Computed properties of AuPS2 (Pm)

The starting structure is a calculated one from the Alexandria database (agm002124238).

How was it computed?
Structure relaxed by HSE06+D3 in the program VASP. Relaxed separately: r2SCAN+D3(BJ) (VASP).

Computing times, on virtual CPUs of a shared Intel Xeon server
Method | k-points | One run
HSE06+D3 (VASP) | 3×5×3 | not given
r2SCAN+D3(BJ) (VASP) | 6×10×6 | not given
r2SCAN+D4 (VASP) | 6×10×6 | not given
PBE0 (PySCF) | 3×5×4 | 37 min on 1 CPU
RPA@r2SCAN (VASP) | n/a | not given
One run is the wall time to compute the 4-atom cell from scratch, at fixed geometry with those k-points, plus any analysis of its bands, orbitals and charges, which differs between methods. Semilocal runs correct the energies, forces and stresses of HSE06+D3 (VASP) for a coarse k-mesh, and a single run's time leaves them out. The RPA's time for a cell covers about twenty starts of its program, on the primitive cell and several k-meshes, which count as one run.

The formation energy's elemental references include orthorhombic P and the S8 molecule. A mobility here is the drift mobility that phonons alone allow, with no impurities, defects or alloy disorder; a Hall mobility can be 0.6 to 2 times that. It is from the Boltzmann equation at its own method's geometry, with bands fitted to a separate HSE06 run and spin–orbit coupling added. The phonons and couplings are PBEsol's, as the program for them takes no meta-GGA. The phonons are adjusted to match the speeds of sound and zone-centre vibrations of that method, and PBEsol's permittivity is lowered by a rule tuned to measured ones. In tests with r2SCAN the mobility was 0.7 to 1.2 times the highest measured one for the purest crystals (Si, Ge, GaAs and InP). Across 33 crystals this ratio was typically 1.3, as it was with PBEsol, and between 0.8 and 5 in four cases out of five. A change of under about 10% can be numerical. HSE06+D3 (VASP): In tests on layered crystals, this functional mostly had a layer's own lattice within 1%, but put the layers 2 to 3% too far apart. The HSE06+D3 k-mesh is coarse, which can put its gap about 0.05 eV off.

Where are the atoms?
The crystal is monoclinic (Pm). Its primitive cell in POSCAR format:
AuPS2
1.0
5.5405 0 0.0118
0 3.215 0
-1.9017 0 5.1561
P S Au
1 2 1
Direct
0.6543 0 0.1278
0.3302 0 0.8219
0.6522 0.5 0.3866
0.0024 0 0.9981

What does the calculation predict?
Method | Band gap (eV) | Formation energy (eV/atom) | Volume per atom (Å³) | Electron mobility at 300 K (mean over directions), in cm²/(V s)
HSE06+D3 | 1.54 | n/a | 22.98 | n/a
r2SCAN+D3(BJ) | 0.87 | −0.211 | 21.80 | 121

In HSE06+D3 the gap is indirect. PBE0 typically makes a semiconductor's gap 0.5 eV too wide. The hybrid PBE0 in the program PySCF disagrees on the band gap, giving 2.12 eV. BEEF-vdW in the program VASP disagrees on the volume per atom, giving 25.20 Å³.

What is known of its stability?
At 0 K, HSE06+D3 finds no imaginary vibration at the zone centre. The RPA's numerical error is about 5 meV per atom in a crystal with a clear gap and 15 in one without, or at times three times that, so it doesn't resolve smaller differences. In RPA@r2SCAN (VASP), at the HSE06+D3 geometry, this crystal's formation energy from the elements is −0.180 eV/atom.